Computed properties of Pb3Zn3S2Se4 (P-3m1)

This crystal was modelled from Pb3Sn3S2Se4 (P-3m1; itself made from PbSe by substitution) by replacing Sn by Ge, then replacing Ge by Zn.

Method
r2SCAN: meta-GGA DFT (VASP), gave the structure
PBEsol: plane-wave DFT (VASP), relaxed for itself
SevenNet-l3i5: machine-learned potential, relaxed for itself

Computing times, on virtual CPUs of a shared Intel Xeon server
Method | k-points | One run
r2SCAN (VASP) | 7×7×1 | not given
r2SCAN (GPAW) | 7×7×1 | 7.5 min on 4 CPUs
PBEsol (VASP) | 7×7×1 | not given
revTPSS (VASP) | 7×7×1 | not given
HSE12s (VASP) | 4×4×1 | not given
HSE06 (VASP) | 4×4×1 | not given
SevenNet-l3i5 | n/a | under 1 s on 1 CPU
One run is the wall time to compute the 12-atom cell from scratch, at fixed geometry with those k-points, plus any analysis of its bands, orbitals and charges, which differs between methods.

A machine-learned potential finds that this structure, once disturbed, distorts and gains at least 62 meV per atom. The formation energy's elemental references include the S8 molecule.

Structure
The crystal is trigonal (P-3m1). Its primitive cell in extended XYZ format, in Å:
12
Lattice="3.9834 0 0 -1.9917 3.4497 0 0 0 20.0007" pbc="T T T"
S 0 2.3 18.177
S 1.992 1.15 1.824
Se 0 0 14.366
Se 1.992 1.15 11.485
Se 0 2.3 8.516
Se 0 0 5.634
Zn 0 2.3 12.973
Zn 0 0 10
Zn 1.992 1.15 7.028
Pb 0 0 0
Pb 1.992 1.15 16.354
Pb 0 2.3 3.647

Zn has 6 Se at 2.69 to 2.74 Å.

Stability
At 0 K, SevenNet-l3i5 finds it unstable, with imaginary vibration at the zone centre (down to 93i cm⁻¹).

Properties
Method | Formation energy (eV/atom) | Volume per atom (Å³)
r2SCAN | −0.561 | 22.90
PBEsol | −0.447 | 22.20
SevenNet-l3i5 | −0.441 | 23.49

It has no band gap in r2SCAN. HLE16 in the program VASP disagrees on the band gap, giving 0.51 eV.